Relaxed structures: KTiSe2

In KTiSe2, every Ti atom was replaced by V, Cr or Mn. Each began in the structure of KTiSe2, and the atoms and the lattice relaxed within its symmetry.

KTiSe2 (R3m), spin-polarized, relaxed in PBEsol (VASP):
{"group": "R3m", "cell": {"a": 3.74, "c": 22.897}, "sites": [["K", "3a", 0, 0, 0.1818], ["Se", "3a", 0, 0, 0.4108], ["Se", "3a", 0, 0, 0.6162], ["Ti", "3a", 0, 0, 0.0132]]}

KCrSe2 (R3m), spin-polarized, relaxed in PBEsol (VASP):
{"group": "R3m", "cell": {"a": 3.779, "c": 22.092}, "sites": [["Cr", "3a", 0, 0, 0.9868], ["K", "3a", 0, 0, 0.8183], ["Se", "3a", 0, 0, 0.379], ["Se", "3a", 0, 0, 0.5938]]}

KMnSe2 (R3m), spin-polarized, not the ground state, relaxed in PBEsol (VASP):
{"group": "R3m", "cell": {"a": 3.789, "c": 22.581}, "sites": [["K", "3a", 0, 0, 0.1809], ["Mn", "3a", 0, 0, 0.0134], ["Se", "3a", 0, 0, 0.4075], ["Se", "3a", 0, 0, 0.6202]]}

KCrSe2 (R3m), held on the lattice of KTiSe2, spin-polarized, relaxed in PBEsol (VASP):
{"group": "R3m", "cell": {"a": 3.74, "c": 22.898}, "sites": [["Cr", "3a", 0, 0, 0.0134], ["K", "3a", 0, 0, 0.1814], ["Se", "3a", 0, 0, 0.4056], ["Se", "3a", 0, 0, 0.6216]]}
